Relaxed structures: TaSe2

In TaSe2, one Ta atom in 16 (site 1 of 2) was replaced by Ti or Hf. All runs used one cell of 48 atoms, in which the atoms and the lattice relaxed.

Ti substituting for Ta (site 1 of 2) in TaSe2 (P63mc), 1 in 16, relaxed in r2SCAN+D3(BJ) (doubtful: the cells may differ in a second way, such as a distortion that only some of them made, so their differences needn't come from the stated change):
{"group": "P3m1", "cell": {"a": 6.907, "c": 25.659}, "sites": [["Se", "1a", 0, 0, 0.6878], ["Se", "1a", 0, 0, 0.8121], ["Se", "1b", "1/3", "2/3", 0.0633], ["Se", "1b", "1/3", "2/3", 0.4341], ["Se", "1b", "1/3", "2/3", 0.568], ["Se", "1b", "1/3", "2/3", 0.9393], ["Se", "1c", "2/3", "1/3", 0.183], ["Se", "1c", "2/3", "1/3", 0.3169], ["Se", "3d", 0.1678, 0.3356, 0.3137], ["Se", "3d", 0.1678, 0.3357, 0.1862], ["Se", "3d", 0.3283, 0.1642, 0.0662], ["Se", "3d", 0.3289, 0.1644, 0.9362], ["Se", "3d", 0.3308, 0.1654, 0.5647], ["Se", "3d", 0.3309, 0.1655, 0.4373], ["Se", "3d", 0.5014, 0.0027, 0.8154], ["Se", "3d", 0.5016, 0.0032, 0.6847], ["Ta", "1a", 0, 0, 0.2499], ["Ta", "1c", "2/3", "1/3", 0.5012], ["Ta", "1c", "2/3", "1/3", 0.75], ["Ta", "3d", 0.1734, 0.3468, 0.5012], ["Ta", "3d", 0.174, 0.3481, 0.7499], ["Ta", "3d", 0.5066, 0.0132, 0.2499], ["Ta", "3d", 0.5091, 0.0183, 0.0014], ["Ti", "1a", 0, 0, 0.0014]]}

Ti substituting for Ta (site 1 of 2) in TaSe2 (P63mc), 1 in 16, relaxed in rVV10:
{"group": "P3m1", "cell": {"a": 6.999, "c": 25.809}, "sites": [["Se", "1a", 0, 0, 0.6848], ["Se", "1a", 0, 0, 0.8154], ["Se", "1b", "1/3", "2/3", 0.0641], ["Se", "1b", "1/3", "2/3", 0.4355], ["Se", "1b", "1/3", "2/3", 0.5667], ["Se", "1b", "1/3", "2/3", 0.9383], ["Se", "1c", "2/3", "1/3", 0.1837], ["Se", "1c", "2/3", "1/3", 0.3159], ["Se", "3d", 0.167, 0.3339, 0.3152], ["Se", "3d", 0.167, 0.334, 0.1844], ["Se", "3d", 0.3286, 0.1643, 0.067], ["Se", "3d", 0.329, 0.1645, 0.9354], ["Se", "3d", 0.3332, 0.1666, 0.4356], ["Se", "3d", 0.3332, 0.1666, 0.5666], ["Se", "3d", 0.5, 0.0001, 0.8158], ["Se", "3d", 0.5001, 0.0003, 0.6845], ["Ta", "1a", 0, 0, 0.2497], ["Ta", "1c", "2/3", "1/3", 0.5013], ["Ta", "1c", "2/3", "1/3", 0.7501], ["Ta", "3d", 0.1669, 0.3338, 0.5013], ["Ta", "3d", 0.1673, 0.3346, 0.7501], ["Ta", "3d", 0.5014, 0.0028, 0.2497], ["Ta", "3d", 0.5086, 0.0171, 0.0014], ["Ti", "1a", 0, 0, 0.0015]]}

Hf substituting for Ta (site 1 of 2) in TaSe2 (P63mc), 1 in 16, relaxed in r2SCAN+D3(BJ) (doubtful: the cells may differ in a second way, such as a distortion that only some of them made, so their differences needn't come from the stated change):
{"group": "P3m1", "cell": {"a": 6.926, "c": 25.727}, "sites": [["Hf", "1a", 0, 0, 0.0013], ["Se", "1a", 0, 0, 0.6876], ["Se", "1a", 0, 0, 0.8114], ["Se", "1b", "1/3", "2/3", 0.0629], ["Se", "1b", "1/3", "2/3", 0.439], ["Se", "1b", "1/3", "2/3", 0.5628], ["Se", "1b", "1/3", "2/3", 0.9397], ["Se", "1c", "2/3", "1/3", 0.1888], ["Se", "1c", "2/3", "1/3", 0.3125], ["Se", "3d", 0.1652, 0.3304, 0.3157], ["Se", "3d", 0.1653, 0.3307, 0.1856], ["Se", "3d", 0.3362, 0.1681, 0.566], ["Se", "3d", 0.3365, 0.1682, 0.4359], ["Se", "3d", 0.3372, 0.1686, 0.0674], ["Se", "3d", 0.3374, 0.1687, 0.935], ["Se", "3d", 0.5013, 0.0027, 0.8145], ["Se", "3d", 0.5014, 0.0029, 0.6845], ["Ta", "1a", 0, 0, 0.2505], ["Ta", "1c", "2/3", "1/3", 0.5012], ["Ta", "1c", "2/3", "1/3", 0.7495], ["Ta", "3d", 0.0147, 0.5074, 0.2506], ["Ta", "3d", 0.1593, 0.3186, 0.5011], ["Ta", "3d", 0.174, 0.3479, 0.7494], ["Ta", "3d", 0.5096, 0.0192, 0.0014]]}

Hf substituting for Ta (site 1 of 2) in TaSe2 (P63mc), 1 in 16, relaxed in rVV10:
{"group": "P3m1", "cell": {"a": 7.018, "c": 25.845}, "sites": [["Hf", "1a", 0, 0, 0.0013], ["Se", "1a", 0, 0, 0.6841], ["Se", "1a", 0, 0, 0.8147], ["Se", "1b", "1/3", "2/3", 0.0642], ["Se", "1b", "1/3", "2/3", 0.4357], ["Se", "1b", "1/3", "2/3", 0.5665], ["Se", "1b", "1/3", "2/3", 0.9386], ["Se", "1c", "2/3", "1/3", 0.1851], ["Se", "1c", "2/3", "1/3", 0.3158], ["Se", "3d", 0.0003, 0.5002, 0.8149], ["Se", "3d", 0.1666, 0.3332, 0.3158], ["Se", "3d", 0.1668, 0.3336, 0.185], ["Se", "3d", 0.3333, 0.1666, 0.5664], ["Se", "3d", 0.3333, 0.1666, 0.4358], ["Se", "3d", 0.3369, 0.1685, 0.0684], ["Se", "3d", 0.3381, 0.169, 0.9341], ["Se", "3d", 0.5001, 0.0002, 0.684], ["Ta", "1a", 0, 0, 0.2502], ["Ta", "1c", "2/3", "1/3", 0.5013], ["Ta", "1c", "2/3", "1/3", 0.7495], ["Ta", "3d", 0.0001, 0.5, 0.2504], ["Ta", "3d", 0.1668, 0.3336, 0.5013], ["Ta", "3d", 0.1668, 0.3337, 0.7493], ["Ta", "3d", 0.5086, 0.0171, 0.0016]]}
